Na2Cd2SSe2 (C2/m)

This crystal was derived from Rb2Cd2SSe2 (C2/m) by replacing Rb by Na.

Method
We optimised the atoms and lattice with plane-wave r2SCAN in our DFT code, keeping the symmetry. We then ran the hybrid HSE06 (our DFT code) on the result. For comparison we relaxed it with PBEsol (our DFT code) and the machine-learned potential PET-OMAD-S.

Computing times, on virtual CPUs of a shared AMD EPYC server
Method | k-points | One run
r2SCAN (our DFT code) | 6×6×6 | 97 s on 1 CPU
PBEsol (our DFT code) | 6×6×6 | 38 s on 1 CPU
r2SCAN+SOC (our DFT code) | 6×6×6 | 2.7 min on 2 CPUs
HSE06 (our DFT code) | 3×3×3 | 53 s on 1 CPU
RS-DDH (VASP) | 3×3×3 | not given
PET-OMAD-S | n/a | under 1 s on 1 CPU
One run is the wall time to compute the 7-atom cell from scratch, at fixed geometry with those k-points, plus any analysis of its bands, orbitals and charges, which differs between methods. One run of RS-DDH (VASP) leaves out the run for its permittivity.

The cell's proportions changed by 27% as it relaxed. The formation energy's elemental references include the S8 molecule.

Structure
The crystal is monoclinic (C2/m). Its primitive cell in POSCAR format:
Na2Cd2SSe2
1.0
0 -4.199 0
-7.5092 2.0995 -0.4363
-3.1751 2.0995 -6.1292
S Se Na Cd
1 2 2 2
Direct
0 0 0
0.802 0.3044 0.2996
0.198 0.6956 0.7004
0.5959 0.8688 0.3229
0.4041 0.1312 0.6771
0.8206 0.6956 0.9457
0.1794 0.3044 0.0543

Na has 2 S at 2.85 and 3 Se at 3.07 to 3.20 Å; Cd has 1 S at 2.50 and 3 Se at 2.70 Å.

Properties
Property | Method and value
Band gap (eV) | r2SCAN gives 1.73, HSE06 gives 2.16, PBEsol gives 1.21
Formation energy (eV/atom) | r2SCAN gives −0.978, PBEsol gives −0.781, PET-OMAD-S gives −0.777
Volume per atom (Å³) | r2SCAN gives 26.78, PBEsol gives 26.22, PET-OMAD-S gives 26.27
Mean static permittivity | r2SCAN gives 10.2
Bulk modulus (GPa) | PBEsol gives 26, PET-OMAD-S gives 24
Harmonic-mean electron mass (m_e) | r2SCAN gives 0.208, PBEsol gives 0.169

In r2SCAN the gap is direct; the valence edge is mainly Se p and S p. mBEEF in the program VASP has no result, as its relaxation didn't settle in 14 steps.

Stability
At 0 K, r2SCAN finds no imaginary vibration at the zone centre.